Relaxed structures: ZrCoNiZn

Biaxial strain was applied to ZrCoNiZn in the (110) plane. Positive strain is tensile. Indices refer to the conventional cell of the ordered crystal (I-4m2). On the cubic axes of the simpler crystal in which Zr and Zn aren't told apart, (110) is of the type {100}. The atoms and the rest of the lattice relaxed, so that the only stress is the imposed one.

ZrCoNiZn (started in F222), relaxed in PBEsol (VASP) (doubtful: it relaxed to a cell whose proportions differ from the given one's by over 8%):
{"group": "I-4m2", "cell": {"a": 4.122, "c": 6.304}, "sites": [["Co", "2c", 0, 0.5, 0.25], ["Ni", "2d", 0, 0.5, 0.75], ["Zn", "2b", 0, 0, 0.5], ["Zr", "2a", 0, 0, 0]]}

ZrCoNiZn (F222), -3% biaxial strain in the (110) plane, relaxed in r2SCAN (VASP):
{"group": "F222", "cell": {"a": 5.589, "b": 6.03, "c": 6.365}, "sites": [["Co", "4d", 0.25, 0.25, 0.75], ["Ni", "4c", 0.25, 0.25, 0.25], ["Zn", "4b", 0, 0, 0.5], ["Zr", "4a", 0, 0, 0]]}

ZrCoNiZn (F222), -3% biaxial strain in the (110) plane, relaxed in PBEsol (VASP) (doubtful: it relaxed to a cell whose proportions differ from the given one's by over 8%):
{"group": "F222", "cell": {"a": 5.689, "b": 6.044, "c": 6.212}, "sites": [["Co", "4c", 0.25, 0.25, 0.25], ["Ni", "4d", 0.25, 0.25, 0.75], ["Zn", "4b", 0, 0, 0.5], ["Zr", "4a", 0, 0, 0]]}

ZrCoNiZn (F222), -1.5% biaxial strain in the (110) plane, relaxed in r2SCAN (VASP):
{"group": "F222", "cell": {"a": 5.675, "b": 5.877, "c": 6.464}, "sites": [["Co", "4d", 0.25, 0.25, 0.75], ["Ni", "4c", 0.25, 0.25, 0.25], ["Zn", "4b", 0, 0, 0.5], ["Zr", "4a", 0, 0, 0]]}

ZrCoNiZn (F222), +1.5% biaxial strain in the (110) plane, relaxed in r2SCAN (VASP):
{"group": "F222", "cell": {"a": 5.684, "b": 5.848, "c": 6.66}, "sites": [["Co", "4c", 0.25, 0.25, 0.25], ["Ni", "4d", 0.25, 0.25, 0.75], ["Zn", "4b", 0, 0, 0.5], ["Zr", "4a", 0, 0, 0]]}

ZrCoNiZn (F222), +1.5% biaxial strain in the (110) plane, relaxed in PBEsol (VASP) (doubtful: it relaxed to a cell whose proportions differ from the given one's by over 8%):
{"group": "F222", "cell": {"a": 5.732, "b": 5.953, "c": 6.324}, "sites": [["Co", "4c", 0.25, 0.25, 0.25], ["Ni", "4d", 0.25, 0.25, 0.75], ["Zn", "4b", 0, 0, 0.5], ["Zr", "4a", 0, 0, 0]]}

ZrCoNiZn (F222), +3% biaxial strain in the (110) plane, relaxed in r2SCAN (VASP):
{"group": "F222", "cell": {"a": 5.625, "b": 5.935, "c": 6.759}, "sites": [["Co", "4c", 0.25, 0.25, 0.25], ["Ni", "4d", 0.25, 0.25, 0.75], ["Zn", "4b", 0, 0, 0.5], ["Zr", "4a", 0, 0, 0]]}

ZrCoNiZn (F222), +3% biaxial strain in the (110) plane, relaxed in PBEsol (VASP) (doubtful: it relaxed to a cell whose proportions differ from the given one's by over 8%):
{"group": "F222", "cell": {"a": 5.646, "b": 6.041, "c": 6.418}, "sites": [["Co", "4c", 0.25, 0.25, 0.25], ["Ni", "4d", 0.25, 0.25, 0.75], ["Zn", "4b", 0, 0, 0.5], ["Zr", "4a", 0, 0, 0]]}

ZrCoNiZn (F222), +3% biaxial strain in the (110) plane, other dimensions held, relaxed in r2SCAN (VASP):
{"group": "F222", "cell": {"a": 5.762, "b": 5.935, "c": 6.759}, "sites": [["Co", "4c", 0.25, 0.25, 0.25], ["Ni", "4d", 0.25, 0.25, 0.75], ["Zn", "4b", 0, 0, 0.5], ["Zr", "4a", 0, 0, 0]]}

ZrCoNiZn (F222), +3% biaxial strain in the (110) plane, other dimensions held, relaxed in PBEsol (VASP) (doubtful: it relaxed to a cell whose proportions differ from the given one's by over 8%):
{"group": "F222", "cell": {"a": 5.866, "b": 6.041, "c": 6.418}, "sites": [["Co", "4c", 0.25, 0.25, 0.25], ["Ni", "4d", 0.25, 0.25, 0.75], ["Zn", "4b", 0, 0, 0.5], ["Zr", "4a", 0, 0, 0]]}
